Crystal record: Sc6In2ON (P4/mmm)

This crystal was modelled from Sc3InN (Pm-3m) by making a 1 + 1 superlattice of N and C (001) planes, then replacing C by O.

We optimised the atoms and lattice with plane-wave r2SCAN in VASP, keeping the symmetry. We then ran the hybrid HSE06 (VASP) on the result. For comparison we relaxed it with PBEsol (VASP) and the machine-learned potential SevenNet-0.

Computing times, on virtual CPUs of a shared Intel Xeon server
Method | k-points | One run
r2SCAN (VASP) | 7×7×4 | 3.5 min on 2 CPUs
PBEsol (VASP) | 7×7×4 | 3.2 min on 1 CPU
MS1 (VASP) | 7×7×4 | 2.7 min on 4 CPUs
r2SCAN+rVV10 (VASP) | 7×7×4 | 2.6 min on 6 CPUs
HSE06 (VASP) | 8×8×4 | 27 min on 16 CPUs
SevenNet-0 | n/a | under 1 s on 1 CPU
One run is the wall time to compute the 10-atom cell from scratch, at fixed geometry with those k-points, plus any analysis of its bands, orbitals and charges, which differs between methods. HSE06 (VASP) takes its exact exchange from every second k-point along each axis.

HSE06 tends to make a metal's bands too wide and its moments too large, so a GGA is often nearer to measurement. The density of states is a broadened average over interpolated bands, and can be 20% or more from the value at the Fermi level itself.

The crystal is tetragonal (P4/mmm). Its primitive cell in POSCAR format:
Sc6In2ON
1.0
4.4546 0 0
0 4.4546 0
0 0 8.9041
O N Sc In
1 1 6 2
Direct
0.5 0.5 0.25
0.5 0.5 0.75
0 0.5 0.25
0 0.5 0.75
0.5 0 0.25
0.5 0 0.75
0.5 0.5 0.9974
0.5 0.5 0.5026
0 0 0.0014
0 0 0.4986

At 0 K, PBEsol finds no imaginary vibration at the zone centre, though SevenNet-0 finds it unstable, with imaginary vibration in a supercell of 40 atoms (down to 76i cm⁻¹).

Property | r2SCAN | HSE06 | PBEsol | SevenNet-0
Formation energy (eV/atom) | −1.470 | n/a | −1.421 | −1.386
Volume per atom (Å³) | 17.67 | n/a | 17.14 | 17.73
Bulk modulus (GPa) | 109 | n/a | 111 | 91
Density of states at E_F (states/eV per atom) | 0.56 | 0.44 | 0.55 | n/a
Shear modulus (GPa) | 81 | n/a | 81 | 42
Debye temperature from elasticity (K) | 508 | n/a | 508 | 371
Highest phonon at Γ (cm⁻¹) | n/a | n/a | 503 | 455

It has no band gap in r2SCAN, and the states at the Fermi level are mainly Sc d. It has none in HSE06 either.